Relaxed structures: CaSiO3

In CaSiO3, one Si atom in 8 was replaced by Mg, Pt or Pb. All runs used one cell of 40 atoms, in which the atoms and the lattice relaxed.

CaSiO3 (Pm-3m), relaxed in optB88-vdW (Quantum ESPRESSO):
{"group": "Pm-3m", "cell": {"a": 3.597}, "sites": [["Ca", "1a", 0, 0, 0], ["O", "3c", 0, 0.5, 0.5], ["Si", "1b", 0.5, 0.5, 0.5]]}

CaSiO3 (Pm-3m), relaxed in SCAN+rVV10 (VASP):
{"group": "Pm-3m", "cell": {"a": 3.565}, "sites": [["Ca", "1a", 0, 0, 0], ["O", "3c", 0, 0.5, 0.5], ["Si", "1b", 0.5, 0.5, 0.5]]}

Mg substituting for Si in CaSiO3 (Pm-3m), 1 in 8, relaxed in r2SCAN (our DFT code) (doubtful: the cell's symmetry or starting geometry may have kept it from a lower structure):
{"group": "Pm-3m", "cell": {"a": 7.232}, "sites": [["Ca", "8g", 0.2474, 0.2474, 0.2474], ["Mg", "1a", 0, 0, 0], ["O", "6e", 0, 0, 0.2698], ["O", "6f", 0.2517, 0.5, 0.5], ["O", "12h", 0, 0.255, 0.5], ["Si", "1b", 0.5, 0.5, 0.5], ["Si", "3c", 0, 0.5, 0.5], ["Si", "3d", 0, 0, 0.5]]}

Mg substituting for Si in CaSiO3 (Pm-3m), 1 in 8, relaxed in PBEsol (VASP) (doubtful: the cell's symmetry or starting geometry may have kept it from a lower structure):
{"group": "Pm-3m", "cell": {"a": 7.237}, "sites": [["Ca", "8g", 0.2471, 0.2471, 0.2471], ["Mg", "1a", 0, 0, 0], ["O", "6e", 0, 0, 0.2689], ["O", "6f", 0.2516, 0.5, 0.5], ["O", "12h", 0, 0.2547, 0.5], ["Si", "1b", 0.5, 0.5, 0.5], ["Si", "3c", 0, 0.5, 0.5], ["Si", "3d", 0, 0, 0.5]]}

Mg substituting for Si in CaSiO3 (Pm-3m), 1 in 8, relaxed in optB88-vdW (Quantum ESPRESSO) (doubtful: the cell's symmetry or starting geometry may have kept it from a lower structure):
{"group": "Pm-3m", "cell": {"a": 7.283}, "sites": [["Ca", "8g", 0.2474, 0.2474, 0.2474], ["Mg", "1a", 0, 0, 0], ["O", "6e", 0, 0, 0.2695], ["O", "6f", 0.2517, 0.5, 0.5], ["O", "12h", 0, 0.255, 0.5], ["Si", "1b", 0.5, 0.5, 0.5], ["Si", "3c", 0, 0.5, 0.5], ["Si", "3d", 0, 0, 0.5]]}

Mg substituting for Si in CaSiO3 (Pm-3m), 1 in 8, relaxed in SCAN+rVV10 (VASP) (doubtful: the cell's symmetry or starting geometry may have kept it from a lower structure):
{"group": "Pm-3m", "cell": {"a": 7.219}, "sites": [["Ca", "8g", 0.2472, 0.2472, 0.2472], ["Mg", "1a", 0, 0, 0], ["O", "6e", 0, 0, 0.2695], ["O", "6f", 0.2515, 0.5, 0.5], ["O", "12h", 0, 0.2547, 0.5], ["Si", "1b", 0.5, 0.5, 0.5], ["Si", "3c", 0, 0.5, 0.5], ["Si", "3d", 0, 0, 0.5]]}

Pt substituting for Si in CaSiO3 (Pm-3m), 1 in 8, relaxed in r2SCAN (our DFT code):
{"group": "Pm-3m", "cell": {"a": 7.239}, "sites": [["Ca", "8g", 0.2535, 0.2535, 0.2535], ["O", "6e", 0, 0, 0.2666], ["O", "6f", 0.2515, 0.5, 0.5], ["O", "12h", 0, 0.2525, 0.5], ["Pt", "1a", 0, 0, 0], ["Si", "1b", 0.5, 0.5, 0.5], ["Si", "3c", 0, 0.5, 0.5], ["Si", "3d", 0, 0, 0.5]]}

Pt substituting for Si in CaSiO3 (Pm-3m), 1 in 8, relaxed in PBEsol (VASP):
{"group": "Pm-3m", "cell": {"a": 7.244}, "sites": [["Ca", "8g", 0.2533, 0.2533, 0.2533], ["O", "6e", 0, 0, 0.266], ["O", "6f", 0.2513, 0.5, 0.5], ["O", "12h", 0, 0.2523, 0.5], ["Pt", "1a", 0, 0, 0], ["Si", "1b", 0.5, 0.5, 0.5], ["Si", "3c", 0, 0.5, 0.5], ["Si", "3d", 0, 0, 0.5]]}

Pt substituting for Si in CaSiO3 (Pm-3m), 1 in 8, relaxed in optB88-vdW (Quantum ESPRESSO):
{"group": "Pm-3m", "cell": {"a": 7.294}, "sites": [["Ca", "8g", 0.2535, 0.2535, 0.2535], ["O", "6e", 0, 0, 0.2667], ["O", "6f", 0.2515, 0.5, 0.5], ["O", "12h", 0, 0.2525, 0.5], ["Pt", "1a", 0, 0, 0], ["Si", "1b", 0.5, 0.5, 0.5], ["Si", "3c", 0, 0.5, 0.5], ["Si", "3d", 0, 0, 0.5]]}

Pt substituting for Si in CaSiO3 (Pm-3m), 1 in 8, relaxed in SCAN+rVV10 (VASP):
{"group": "Pm-3m", "cell": {"a": 7.227}, "sites": [["Ca", "8g", 0.2531, 0.2531, 0.2531], ["O", "6e", 0, 0, 0.2663], ["O", "6f", 0.2513, 0.5, 0.5], ["O", "12h", 0, 0.2522, 0.5], ["Pt", "1a", 0, 0, 0], ["Si", "1b", 0.5, 0.5, 0.5], ["Si", "3c", 0, 0.5, 0.5], ["Si", "3d", 0, 0, 0.5]]}

Pb substituting for Si in CaSiO3 (Pm-3m), 1 in 8, relaxed in r2SCAN (our DFT code):
{"group": "Pm-3m", "cell": {"a": 7.314}, "sites": [["Ca", "8g", 0.2576, 0.2576, 0.2576], ["O", "6e", 0, 0, 0.2746], ["O", "6f", 0.2532, 0.5, 0.5], ["O", "12h", 0, 0.2549, 0.5], ["Pb", "1a", 0, 0, 0], ["Si", "1b", 0.5, 0.5, 0.5], ["Si", "3c", 0, 0.5, 0.5], ["Si", "3d", 0, 0, 0.5]]}

Pb substituting for Si in CaSiO3 (Pm-3m), 1 in 8, relaxed in PBEsol (VASP):
{"group": "Pm-3m", "cell": {"a": 7.322}, "sites": [["Ca", "8g", 0.2576, 0.2576, 0.2576], ["O", "6e", 0, 0, 0.2742], ["O", "6f", 0.253, 0.5, 0.5], ["O", "12h", 0, 0.2546, 0.5], ["Pb", "1a", 0, 0, 0], ["Si", "1b", 0.5, 0.5, 0.5], ["Si", "3c", 0, 0.5, 0.5], ["Si", "3d", 0, 0, 0.5]]}

Pb substituting for Si in CaSiO3 (Pm-3m), 1 in 8, relaxed in optB88-vdW (Quantum ESPRESSO):
{"group": "Pm-3m", "cell": {"a": 7.368}, "sites": [["Ca", "8g", 0.2577, 0.2577, 0.2577], ["O", "6e", 0, 0, 0.2744], ["O", "6f", 0.2532, 0.5, 0.5], ["O", "12h", 0, 0.2548, 0.5], ["Pb", "1a", 0, 0, 0], ["Si", "1b", 0.5, 0.5, 0.5], ["Si", "3c", 0, 0.5, 0.5], ["Si", "3d", 0, 0, 0.5]]}

Pb substituting for Si in CaSiO3 (Pm-3m), 1 in 8, relaxed in SCAN+rVV10 (VASP):
{"group": "Pm-3m", "cell": {"a": 7.302}, "sites": [["Ca", "8g", 0.2572, 0.2572, 0.2572], ["O", "6e", 0, 0, 0.2746], ["O", "6f", 0.2531, 0.5, 0.5], ["O", "12h", 0, 0.2549, 0.5], ["Pb", "1a", 0, 0, 0], ["Si", "1b", 0.5, 0.5, 0.5], ["Si", "3c", 0, 0.5, 0.5], ["Si", "3d", 0, 0, 0.5]]}
